Relaxed structures: LaNiO3

Films of LaNiO3 with (11-20) faces were cut to different thicknesses. Each has the bulk's composition, and bare surfaces. The in-plane lattice was held at the bulk's, and all atoms relaxed.

The (11-20) surface of LaNiO3 (R-3c), 5.4 Å film, spin-polarized, relaxed in r2SCAN:
20
Lattice="5.3693 0.0194 0 -0.142 7.6323 0 0 0 18.1451" pbc="T T F"
O 0.968 3.891 6.718
O 4.189 7.577 6.718
O 2.649 1.918 7.319
La -0.036 1.908 7.492
La -0.107 5.724 7.718
Ni 2.85 0.08 7.798
Ni 2.449 3.756 7.798
O 2.578 5.734 7.987
O 1.181 0.183 8.654
O 4.118 3.652 8.654
O 3.865 0.193 9.491
O 1.433 3.642 9.491
O -0.107 5.724 10.158
Ni 0.165 0.07 10.347
Ni 5.133 3.765 10.347
La 2.578 5.734 10.427
La 2.649 1.918 10.653
O -0.036 1.908 10.826
O 3.652 3.9 11.427
O 1.504 7.568 11.427

The (11-20) surface of LaNiO3 (R-3c), 5.4 Å film, spin-polarized, relaxed in PBEsol:
20
Lattice="5.3263 0.0007 0 -0.1674 7.5893 0 0 0 18.1451" pbc="T T F"
O 0.948 3.864 6.725
O 4.127 7.521 6.725
O 2.621 1.898 7.32
La -0.042 1.897 7.49
La -0.126 5.692 7.721
Ni 2.826 0.077 7.814
Ni 2.416 3.718 7.814
O 2.538 5.692 8.018
O 1.161 0.178 8.627
O 4.082 3.617 8.627
O 3.824 0.178 9.518
O 1.419 3.617 9.518
O -0.126 5.692 10.127
Ni 0.163 0.077 10.331
Ni 5.079 3.718 10.331
La 2.538 5.692 10.425
La 2.621 1.898 10.656
O -0.042 1.897 10.825
O 3.611 3.864 11.42
O 1.464 7.52 11.42

The (11-20) surface of LaNiO3 (R-3c), 8.1 Å film, spin-polarized, relaxed in r2SCAN:
30
Lattice="5.3693 0.0194 0 -0.142 7.6323 0 0 0 20.85" pbc="T T F"
O 0.953 3.877 6.679
O 4.203 7.59 6.679
O 2.649 1.918 7.308
La -0.036 1.908 7.544
Ni 2.836 0.068 7.724
Ni 2.462 3.768 7.724
La -0.107 5.724 7.681
O 2.578 5.734 7.888
O 1.198 0.169 8.708
O 4.1 3.666 8.708
O 3.83 0.162 9.374
O 1.468 3.673 9.374
O -0.107 5.724 10.126
Ni 0 0 10.425
Ni -0.071 3.816 10.425
La 2.578 5.734 10.358
La 2.649 1.918 10.492
O -0.036 1.908 10.724
O 3.759 3.978 11.476
O 1.397 7.49 11.476
O 1.127 3.986 12.142
O 4.029 7.482 12.142
O 2.649 1.918 12.962
Ni 2.765 3.884 13.126
Ni 2.391 7.584 13.126
La -0.036 1.908 13.169
La -0.107 5.724 13.306
O 2.578 5.734 13.542
O 1.024 0.061 14.171
O 4.274 3.774 14.171

The (11-20) surface of LaNiO3 (R-3c), 8.1 Å film, spin-polarized, relaxed in PBEsol (doubtful):
30
Lattice="5.3263 0.0007 0 -0.1674 7.5893 0 0 0 20.85" pbc="T T F"
O 0.947 3.852 6.715
O 4.128 7.533 6.715
O 2.621 1.898 7.352
La -0.042 1.897 7.594
La -0.126 5.692 7.725
Ni 2.798 0.054 7.758
Ni 2.445 3.742 7.758
O 2.538 5.692 7.931
O 1.154 0.157 8.754
O 4.089 3.638 8.754
O 3.789 0.126 9.353
O 1.454 3.669 9.353
O -0.126 5.692 10.159
Ni 0 0 10.425
Ni -0.084 3.795 10.425
La 2.538 5.692 10.379
La 2.621 1.898 10.471
O -0.042 1.897 10.691
O 3.705 3.921 11.497
O 1.37 7.464 11.497
O 1.07 3.952 12.096
O 4.005 7.433 12.096
O 2.621 1.898 12.919
La -0.042 1.897 13.125
Ni 2.714 3.848 13.092
Ni 2.361 7.536 13.092
La -0.126 5.692 13.256
O 2.538 5.692 13.498
O 1.031 0.057 14.135
O 4.212 3.738 14.135

The (11-20) surface of LaNiO3 (R-3c), 10.8 Å film, relaxed in r2SCAN:
40
Lattice="5.3693 0.0194 0 -0.142 7.6323 0 0 0 23.5549" pbc="T T F"
O 0.982 3.834 6.744
O 4.174 7.634 6.744
La -0.036 1.908 7.736
La -0.107 5.724 7.745
Ni 2.817 0.013 7.769
O 2.649 1.918 7.771
Ni 2.481 3.823 7.769
O 2.578 5.734 7.869
O 1.18 0.033 8.818
O 4.119 3.802 8.818
O 3.869 0.044 9.343
O 1.429 3.792 9.343
O -0.107 5.724 10.345
La 2.649 1.918 10.411
Ni 5.27 3.837 10.442
La 2.578 5.734 10.416
Ni -0.114 7.63 10.442
O -0.036 1.908 10.465
O 3.705 3.87 11.6
O 1.451 7.598 11.6
O 1.02 3.86 11.955
O 4.136 7.608 11.955
La -0.036 1.908 13.143
O 2.649 1.918 13.089
Ni 2.586 3.828 13.113
La -0.107 5.724 13.139
Ni 2.57 7.64 13.113
O 2.578 5.734 13.21
O 1.184 0.034 14.212
O 4.114 3.802 14.212
O 3.864 0.043 14.737
O 1.434 3.793 14.737
O -0.107 5.724 15.686
Ni 0.133 0.003 15.786
O -0.036 1.908 15.784
La 2.649 1.918 15.819
Ni 5.166 3.833 15.786
La 2.578 5.734 15.81
O 3.667 3.843 16.811
O 1.49 7.625 16.811

The (11-20) surface of LaNiO3 (R-3c), 10.8 Å film, relaxed in PBEsol:
40
Lattice="5.3263 0.0007 0 -0.1674 7.5893 0 0 0 23.5549" pbc="T T F"
O 0.939 3.856 6.733
O 4.136 7.528 6.733
O 2.621 1.898 7.39
La -0.042 1.897 7.621
Ni 2.805 0.044 7.773
Ni 2.438 3.751 7.773
La -0.126 5.692 7.759
O 2.538 5.692 7.962
O 1.176 0.159 8.79
O 4.066 3.637 8.79
O 3.829 0.118 9.343
O 1.414 3.678 9.343
O -0.126 5.692 10.208
Ni 0.036 0.007 10.423
Ni 5.206 3.788 10.423
La 2.538 5.692 10.425
La 2.621 1.898 10.454
O -0.042 1.897 10.652
O 3.683 3.924 11.616
O 1.392 7.46 11.616
O 1.02 3.924 11.939
O 4.055 7.461 11.939
O 2.621 1.898 12.903
Ni 2.699 0.008 13.132
La -0.042 1.897 13.101
Ni 2.543 3.788 13.132
La -0.126 5.692 13.129
O 2.538 5.692 13.347
O 1.166 0.117 14.212
O 4.077 3.678 14.212
O 3.839 0.159 14.765
O 1.403 3.636 14.765
O -0.126 5.692 15.592
Ni 0.142 0.044 15.782
Ni 5.101 3.751 15.782
La 2.538 5.692 15.795
La 2.621 1.898 15.934
O -0.042 1.897 16.165
O 3.602 3.857 16.822
O 1.473 7.528 16.822
